Tetragonal Sc2Pd11AuIn2 from first principles

This crystal was derived from ScPt6In (P4/mmm) by replacing 8.33% of the Pt by Au in an ordered pattern, then replacing Pt by Pd.

Method
We optimised the atoms and lattice with plane-wave PBEsol in VASP, keeping the symmetry. We then ran r2SCAN (VASP) on the result. For comparison we relaxed it with the machine-learned potential PET-OMat-S.

Computing times, on virtual CPUs of a shared Intel Xeon server
Method | k-points | One run
PBEsol (VASP) | 6×6×6 | 2 min on 6 CPUs
r2SCAN (VASP) | 6×6×6 | 3.8 min on 12 CPUs
PET-OMat-S | n/a | under 1 s on 1 CPU
One run is the wall time to compute the 16-atom cell from scratch, at fixed geometry with those k-points, plus any analysis of its bands, orbitals and charges, which differs between methods.

The density of states is a broadened average over interpolated bands, and can be 20% or more from the value at the Fermi level itself.

Structure
The crystal is tetragonal, I4/mmm (No. 139), with a = 5.632 Å, c = 15.764 Å. Its sites are Sc 4c (0, 1/2, 0); In 4d (0, 1/2, 1/4); Au 2a (0, 0, 0); Pd 2b (0, 0, 1/2), 4e (0, 0, 0.2499), 16m (0.251, 0.251, 0.1241).

Properties
Property | Method and value
Formation energy (eV/atom) | PBEsol gives −0.672, PET-OMat-S gives −0.667
Volume per atom (Å³) | PBEsol gives 15.63, PET-OMat-S gives 16.42
Bulk modulus (GPa) | PET-OMat-S gives 139
Density of states within 0.4 eV of E_F (states/eV per atom) | PBEsol gives 0.63, r2SCAN gives 0.57

It has no band gap in PBEsol, and the states at the Fermi level are mainly Pd d.

Stability
At 0 K, PET-OMat-S finds no imaginary vibration in a supercell of 64 atoms.